Relaxed structures: KCeSe4

Films of KCeSe4 with (100) faces were cut to different thicknesses. Each has the bulk's composition, and bare surfaces. The in-plane lattice was held at the bulk's, and all atoms relaxed.

KCeSe4 (P4/nbm), spin-polarized, relaxed in PBEsol (VASP):
{"group": "P4/nbm", "origin": 2, "cell": {"a": 6.255, "c": 8.293}, "sites": [["Ce", "2b", 0.25, 0.25, 0.5], ["K", "2a", 0.25, 0.25, 0], ["Se", "8m", 0.1113, 0.6113, 0.2895]]}

The (100) surface of KCeSe4 (P4/nbm), 6.3 Å film, spin-polarized, relaxed in PBEsol (VASP):
12
Lattice="6.255 0 0 0 8.2925 0 0 0 17.8624" pbc="T T F"
Se 4.204 2.51 6.438
Se 2.051 5.783 6.438
K 0 0 7.385
Ce 0 4.146 7.551
Se 2.411 2.379 8.073
Se 3.844 5.913 8.073
Se 5.538 2.379 9.79
Se 0.717 5.913 9.79
Ce 3.127 4.146 10.311
K 3.127 0 10.478
Se 1.076 2.51 11.424
Se 5.179 5.783 11.424

The (100) surface of KCeSe4 (P4/nbm), 9.4 Å film, spin-polarized, relaxed in PBEsol (VASP):
18
Lattice="6.255 0 0 0 8.2925 0 0 0 20.99" pbc="T T F"
Se 4.138 2.468 6.584
Se 2.117 5.825 6.584
K 0 0 7.29
Ce 0 4.146 7.485
Se 2.261 2.403 8.168
Se 3.994 5.889 8.168
Se 5.456 2.352 9.584
Se 0.799 5.941 9.584
K 3.127 0 10.495
Ce 3.127 4.146 10.495
Se 0.799 2.352 11.406
Se 5.456 5.941 11.406
Se 3.994 2.403 12.822
Se 2.261 5.889 12.822
Ce 0 4.146 13.505
K 0 0 13.7
Se 2.117 2.468 14.406
Se 4.138 5.825 14.406

The (100) surface of KCeSe4 (P4/nbm), 12.5 Å film, spin-polarized, relaxed in PBEsol (VASP):
24
Lattice="6.255 0 0 0 8.2925 0 0 0 24.1175" pbc="T T F"
Se 4.157 2.465 6.574
Se 2.097 5.827 6.574
K 0 0 7.307
Ce 0 4.146 7.505
Se 2.271 2.394 8.137
Se 3.984 5.899 8.137
Se 5.477 2.362 9.64
Se 0.778 5.93 9.64
K 3.127 0 10.431
Ce 3.127 4.146 10.453
Se 0.894 2.412 11.422
Se 5.361 5.881 11.422
Se 4.022 2.412 12.696
Se 2.233 5.881 12.696
K 0 0 13.686
Ce 0 4.146 13.665
Se 2.35 2.362 14.477
Se 3.905 5.93 14.477
Se 5.398 2.394 15.98
Se 0.857 5.899 15.98
Ce 3.127 4.146 16.612
K 3.127 0 16.81
Se 1.03 2.465 17.544
Se 5.225 5.827 17.544
